Relaxed structures: RbCrVCl6

Biaxial strain was applied to RbCrVCl6 in the (0001) plane. Positive strain is tensile. The atoms and the rest of the lattice relaxed, so that the only stress is the imposed one.

RbCrVCl6 (P-31c), spin-polarized, relaxed in HSE06 (VASP):
{"group": "P-31c", "cell": {"a": 6.318, "c": 14.881}, "sites": [["Cl", "12i", 0.0155, 0.3735, 0.1591], ["Cr", "2c", "1/3", "2/3", 0.25], ["Rb", "2b", 0, 0, 0], ["V", "2d", "1/3", "2/3", 0.75]]}

RbCrVCl6 (P-31c), +0.5% biaxial strain in the (0001) plane, spin-polarized, relaxed in HSE06 (VASP):
{"group": "P-31c", "cell": {"a": 6.349, "c": 14.809}, "sites": [["Cl", "12i", 0.0157, 0.3748, 0.1588], ["Cr", "2c", "1/3", "2/3", 0.25], ["Rb", "2b", 0, 0, 0], ["V", "2d", "1/3", "2/3", 0.75]]}

RbCrVCl6 (P-31c), +0.5% biaxial strain in the (0001) plane, spin-polarized, relaxed in PBEsol (Quantum ESPRESSO):
{"group": "P-31c", "cell": {"a": 6.227, "c": 14.636}, "sites": [["Cl", "12i", 0.004, 0.3667, 0.1591], ["Cr", "2c", "1/3", "2/3", 0.25], ["Rb", "2b", 0, 0, 0], ["V", "2d", "1/3", "2/3", 0.75]]}

RbCrVCl6 (P-31c), +0.5% biaxial strain in the (0001) plane, spin-polarized, relaxed in r2SCAN (VASP):
{"group": "P-31c", "cell": {"a": 6.302, "c": 14.76}, "sites": [["Cl", "12i", 0.0106, 0.3697, 0.1583], ["Cr", "2c", "1/3", "2/3", 0.25], ["Rb", "2b", 0, 0, 0], ["V", "2d", "1/3", "2/3", 0.75]]}

RbCrVCl6 (P-31c), +1% biaxial strain in the (0001) plane, spin-polarized, relaxed in HSE06 (VASP):
{"group": "P-31c", "cell": {"a": 6.381, "c": 14.734}, "sites": [["Cl", "12i", 0.016, 0.3761, 0.1586], ["Cr", "2c", "1/3", "2/3", 0.25], ["Rb", "2b", 0, 0, 0], ["V", "2d", "1/3", "2/3", 0.75]]}

RbCrVCl6 (P-31c), +1% biaxial strain in the (0001) plane, spin-polarized, relaxed in PBEsol (Quantum ESPRESSO):
{"group": "P-31c", "cell": {"a": 6.258, "c": 14.563}, "sites": [["Cl", "12i", 0.004, 0.3679, 0.1589], ["Cr", "2c", "1/3", "2/3", 0.25], ["Rb", "2b", 0, 0, 0], ["V", "2d", "1/3", "2/3", 0.75]]}

RbCrVCl6 (P-31c), +1% biaxial strain in the (0001) plane, spin-polarized, relaxed in r2SCAN (VASP):
{"group": "P-31c", "cell": {"a": 6.334, "c": 14.679}, "sites": [["Cl", "12i", 0.0107, 0.3711, 0.158], ["Cr", "2c", "1/3", "2/3", 0.25], ["Rb", "2b", 0, 0, 0], ["V", "2d", "1/3", "2/3", 0.75]]}

RbCrVCl6 (P-31c), +1.5% biaxial strain in the (0001) plane, spin-polarized, relaxed in HSE06 (VASP):
{"group": "P-31c", "cell": {"a": 6.413, "c": 14.641}, "sites": [["Cl", "12i", 0.0162, 0.3774, 0.1582], ["Cr", "2c", "1/3", "2/3", 0.25], ["Rb", "2b", 0, 0, 0], ["V", "2d", "1/3", "2/3", 0.75]]}

RbCrVCl6 (P-31c), +1.5% biaxial strain in the (0001) plane, spin-polarized, relaxed in PBEsol (Quantum ESPRESSO):
{"group": "P-31c", "cell": {"a": 6.289, "c": 14.489}, "sites": [["Cl", "12i", 0.0039, 0.3691, 0.1587], ["Cr", "2c", "1/3", "2/3", 0.25], ["Rb", "2b", 0, 0, 0], ["V", "2d", "1/3", "2/3", 0.75]]}

RbCrVCl6 (P-31c), +1.5% biaxial strain in the (0001) plane, spin-polarized, relaxed in r2SCAN (VASP):
{"group": "P-31c", "cell": {"a": 6.365, "c": 14.597}, "sites": [["Cl", "12i", 0.0109, 0.3724, 0.1577], ["Cr", "2c", "1/3", "2/3", 0.25], ["Rb", "2b", 0, 0, 0], ["V", "2d", "1/3", "2/3", 0.75]]}

RbCrVCl6 (P-31c), +1.5% biaxial strain in the (0001) plane, other dimensions held, spin-polarized, relaxed in HSE06 (VASP):
{"group": "P-31c", "cell": {"a": 6.413, "c": 14.883}, "sites": [["Cl", "12i", 0.0163, 0.3768, 0.1596], ["Cr", "2c", "1/3", "2/3", 0.25], ["Rb", "2b", 0, 0, 0], ["V", "2d", "1/3", "2/3", 0.75]]}

RbCrVCl6 (P-31c), +1.5% biaxial strain in the (0001) plane, other dimensions held, spin-polarized, relaxed in PBEsol (Quantum ESPRESSO):
{"group": "P-31c", "cell": {"a": 6.289, "c": 14.71}, "sites": [["Cl", "12i", 0.0039, 0.3684, 0.1599], ["Cr", "2c", "1/3", "2/3", 0.25], ["Rb", "2b", 0, 0, 0], ["V", "2d", "1/3", "2/3", 0.75]]}

RbCrVCl6 (P-31c), +1.5% biaxial strain in the (0001) plane, other dimensions held, spin-polarized, relaxed in r2SCAN (VASP):
{"group": "P-31c", "cell": {"a": 6.365, "c": 14.841}, "sites": [["Cl", "12i", 0.0109, 0.3716, 0.1592], ["Cr", "2c", "1/3", "2/3", 0.25], ["Rb", "2b", 0, 0, 0], ["V", "2d", "1/3", "2/3", 0.75]]}
